V6PtSi (Pm-3)

The starting structure is that of Mo3Pt (Pm-3n), with Mo replaced by V and half of the Pt replaced by Si in one ordered arrangement.

Method
VASP relaxed the cell in PBE, with PBE PAW potentials (Si, V_sv, Pt), a 500 eV cutoff, Gaussian smearing of 0.02 eV. A copy was also relaxed with the machine-learned potential PET-OMat-S.

Computing times, on virtual CPUs of a shared server
Method | k-points | One run
PBE (VASP) | 6×6×6 | not given
MS2 (GPAW) | 6×6×6 | 7.2 min on 2 CPUs
PET-OMat-S | n/a | under 1 s on 1 CPU
One run is the wall time to compute the 8-atom cell from scratch, at fixed geometry with those k-points, plus any analysis of its bands, orbitals and charges, which differs between methods.

Structure
The crystal is cubic (Pm-3). Its primitive cell in fractional coordinates:
a, b, c = 4.759, 4.759, 4.759 Å; α, β, γ = 90°, 90°, 90°
Si 0 0 0
V 0.7554 0.5 0
V 0.2446 0.5 0
V 0 0.2446 0.5
V 0 0.7554 0.5
V 0.5 0 0.7554
V 0.5 0 0.2446
Pt 0.5 0.5 0.5

Stability
At 0 K, PBE finds no imaginary vibration at the zone centre.

Properties
Method | Formation energy (eV/atom) | Volume per atom (Å³) | Bulk modulus (GPa) | Highest TO phonon at Γ (cm⁻¹)
PBE | −0.445 | 13.48 | n/a | 315
PET-OMat-S | −0.457 | 13.42 | 194 | 321

It has no band gap in PBE.